Relaxed structures: Na2AgAl3O6

The Ag and Na atoms of Na2AgAl3O6 were arranged in different patterns on the sites that they share. All patterns used one cell of 24 atoms with 6 of these sites, and the atoms and the lattice relaxed.

Na2AgAl3O6 (C2/m), C2/m order with 67% unlike pairs, relaxed in PBEsol:
{"group": "C2/m", "cell": {"a": 4.995, "b": 8.651, "c": 5.738, "beta": 106.94}, "sites": [["Ag", "2a", 0, 0, 0], ["Al", "2d", 0, 0.5, 0.5], ["Al", "4h", 0, 0.1661, 0.5], ["Na", "4g", 0, 0.3333, 0], ["O", "4i", 0.229, 0, 0.6803], ["O", "8j", 0.2263, 0.3323, 0.681]]}

Na2AgAl3O6 (C2/m), C2/m order with 56% unlike pairs, relaxed in PBEsol:
{"group": "C2/m", "cell": {"a": 11.11, "b": 8.639, "c": 4.997, "beta": 98.67}, "sites": [["Ag", "4h", 0, 0.3402, 0.5], ["Al", "4i", 0.2471, 0, 0.2458], ["Al", "8j", 0.2468, 0.1671, 0.7487], ["Na", "2b", 0, 0.5, 0], ["Na", "2c", 0, 0, 0.5], ["Na", "4g", 0, 0.17, 0], ["O", "4i", 0.1537, 0, 0.8854], ["O", "4i", 0.1664, 0.5, 0.3859], ["O", "8j", 0.1578, 0.1678, 0.3842], ["O", "8j", 0.161, 0.3349, 0.8892]]}
